Crystal record: Rb3K3Cd6As5P (P31m)

This crystal was built from RbKCd2P2 (P-3m1) by replacing 83.3% of the P by As in an ordered pattern.

Structure relaxed by HSE06 in the program VASP. Relaxed separately: r2SCAN (VASP) and the machine-learned potential PET-OMat-S.

Computing times, on virtual CPUs of a shared Intel Xeon server
Method | k-points | One run
HSE06 (VASP) | 2×2×2 | 5.1 min on 12 CPUs
r2SCAN (VASP) | 3×3×2 | 4.5 min on 2 CPUs
LAK (VASP) | 3×3×2 | 14 min on 1 CPU
HLE17 (VASP) | 3×3×2 | 16 min on 1 CPU
CAM-B3LYP (VASP) | 2×2×1 | 6.4 min on 2 CPUs
PET-OMat-S | n/a | under 1 s on 1 CPU
One run is the wall time to compute the 18-atom cell from scratch, at fixed geometry with those k-points, plus any analysis of its bands, orbitals and charges, which differs between methods. Semilocal runs correct the energies, forces and stresses of HSE06 (VASP) for a coarse k-mesh, and a single run's time leaves them out.

The formation energy's elemental references include orthorhombic P. The HSE06 k-mesh is coarse, which can put its gap about 0.05 eV off.

Method | Band gap (eV) | Formation energy (eV/atom) | Volume per atom (Å³) | Bulk modulus (GPa)
HSE06 | 0.53 | −0.459 | 31.15 | n/a
r2SCAN | 0.25 | −0.517 | 30.64 | n/a
PET-OMat-S | n/a | −0.391 | 32.22 | 25

In HSE06 the gap is direct in this ordered cell; the valence edge is mainly As p; the conduction edge is mainly Cd s and As s. CAM-B3LYP typically makes a semiconductor's gap 2.5 eV too wide. The hybrid CAM-B3LYP in the program VASP disagrees on the band gap, giving 2.83 eV. Local-orbital PBEsol in the program SIESTA disagrees on the band gap, giving 0.00 eV.

At 0 K, PET-OMat-S finds no imaginary vibration in a supercell of 72 atoms.

The crystal is trigonal (P31m). Its primitive cell in POSCAR format:
Rb3K3Cd6As5P
1.0
6.7934 3.9222 0
6.7934 -3.9222 0
0 0 -10.5229
As P K Rb Cd
5 1 3 3 6
Direct
0.3333 0.6667 0.2576
0.6667 0.9999 0.2576
0 0.3334 0.2576
0.3333 0 0.7423
0.6667 0.3333 0.7423
0 0.6667 0.7418
0 0.0009 0.501
0.3342 0.3324 0.501
0.6658 0.6667 0.501
0 0.0002 0.9991
0.3336 0.3331 0.9991
0.6664 0.6667 0.9991
0.3254 0.6667 0.74
0.6746 0.9921 0.74
0 0.3412 0.74
0.3333 0 0.2601
0.6667 0.3333 0.2601
0 0.6667 0.2603